Magnetic moments of Tm2Ni2Sn (P4/mbm)

The starting structure is Materials Project mp-1095204.

Method
VASP relaxed the atoms and the lattice in PBE, with PBE PAW potentials (Ni_pv, Sn_d, Tm_3), a 520 eV cutoff, Gaussian smearing of 0.1 eV and 4×4×8 k-points along the computed cell's own vectors. The spins are collinear and spin–orbit coupling is left out, so no moment has an orbital part. An atom's moment is the part within a sphere round it, so the atoms' moments needn't add up to the cell's.

Computing times, on virtual CPUs of a shared Intel Xeon server
Method | k-points | Work | Runs | Total CPU time
PBE (VASP) | 4×4×8 | 1 cell of 10 atoms, relaxed | 7 | 6.9 h
A total includes any relaxation, mostly from another method's geometry, and further runs for band edges, spin states, other properties or references, whose cells and meshes can differ.

The 4f electrons of Tm are frozen in the core, as in Tm³⁺, so no computed moment includes theirs. By Hund's rules the free ion has 7 μB, from spin and orbit together, and a crystal's field can lower that. The PBE formation energy is against the pure elements, each relaxed by the same method, and has no fitted corrections. In a test on known compounds, such values lay typically 0.05 eV per atom from measured enthalpies, and over 0.18 in one case of ten. It doesn't show whether the crystal is stable against other compounds.

Structure
The crystal is tetragonal (P4/mbm). Its 10-atom cell in fractional coordinates:
a, b, c = 7.291, 7.291, 3.604 Å; α, β, γ = 90°, 90°, 90°
Ni 0.8781 0.3781 0
Ni 0.1219 0.6219 0
Ni 0.3781 0.1219 0
Ni 0.6219 0.8781 0
Sn 0.5 0.5 0
Sn 0 0 0
Tm 0.673 0.173 0.5
Tm 0.327 0.827 0.5
Tm 0.173 0.327 0.5
Tm 0.827 0.673 0.5

Spin moments in μB, without the 4f electrons of Tm, in the same order of atoms:
PBE: 0.00 0.00 0.00 0.00 0.00 0.00 0.00 0.00 0.00 0.00

Results
Property | Method and value
Net spin moment of the 10-atom cell, without the 4f electrons of Tm | PBE gives 0.00 μB
Formation energy | PBE gives −0.617 eV/atom
Volume | PBE gives 19.16 Å³ per atom

In PBE the state given has no atom with a moment of 0.1 μB or more, and no gap or one of under 0.1 eV. Its spins started with sizes of 1.5 μB on Ni. The crystal was first relaxed from a start with parallel spins, and two other patterns of signs were then tried at that geometry. Both ended with much the same moments as the first. An order that wasn't tried may lie lower. The relaxation kept the symmetry of the atoms and their starting spins. Any distortions of under 0.02 Å were then averaged out.

Experiment
The measured lattice constant a is 7.252 Å (Heying et al., 2013; one of 2 reports), while PBE gives 7.291 Å. The measured lattice constant c is 3.628 Å (Heying et al., 2013; one of 2 reports), while PBE gives 3.604 Å.